Crystal record: CsNaPdSe2 (Imm2)

This crystal was derived from CsKPdSe2 (Imm2) by replacing K by Na.

How was it computed?
Structure relaxed by HSE06 in our DFT code. Also run on that structure: TASK (VASP). Relaxed separately: r2SCAN (our DFT code) and the machine-learned potential MACE-MPA-0.

Computing times, on virtual CPUs of a shared AMD EPYC server
Method | k-points | One run
HSE06 (our DFT code) | 10×10×10 | 2.1 min on 16 CPUs
r2SCAN (our DFT code) | 10×10×10 | 2.9 min on 1 CPU
TASK (VASP) | 10×10×10 | not given
MACE-MPA-0 | n/a | under 1 s on 1 CPU
One run is the wall time to compute the 5-atom cell from scratch, at fixed geometry with those k-points, plus any analysis of its bands, orbitals and charges, which differs between methods.

A machine-learned potential finds that this structure, once disturbed, distorts and gains at least 53 meV per atom. TASK is a meta-GGA for band gaps, whose exchange depends strongly on the kinetic energy density, with LDA correlation.

What does the calculation predict?
Property | HSE06 | r2SCAN | MACE-MPA-0 | TASK
Band gap (eV) | 1.64 | 1.05 | n/a | 1.38
Formation energy (eV/atom) | −0.923 | −0.920 | −0.777 | n/a
Volume per atom (Å³) | 29.64 | 29.55 | 30.33 | n/a
Harmonic-mean electron mass (m_e) | 0.576 | 0.656 | n/a | 0.853
Harmonic-mean hole mass (m_e) | 0.69 | 0.93 | n/a | 1.10
Highest TO phonon at Γ (cm⁻¹) | n/a | n/a | 212 | n/a

In HSE06 the gap is indirect. Local-orbital LDA in the program SIESTA disagrees on the volume per atom, giving 27.09 Å³.

What is known of its stability?
At 0 K, PBEsol in our DFT code finds it unstable against strain.

Where are the atoms?
data_CsNaPdSe2
_symmetry_space_group_name_H-M 'Imm2'
_symmetry_Int_Tables_number 44
_cell_length_a 3.806
_cell_length_b 7.885
_cell_length_c 9.879
_cell_angle_alpha 90
_cell_angle_beta 90
_cell_angle_gamma 90
loop_
_atom_site_label
_atom_site_fract_x
_atom_site_fract_y
_atom_site_fract_z
Na1 0 0 0.5783
Se1 0 0.2044 0.3189
Pd1 0.5 0 0.3195
Cs1 0 0 0.9983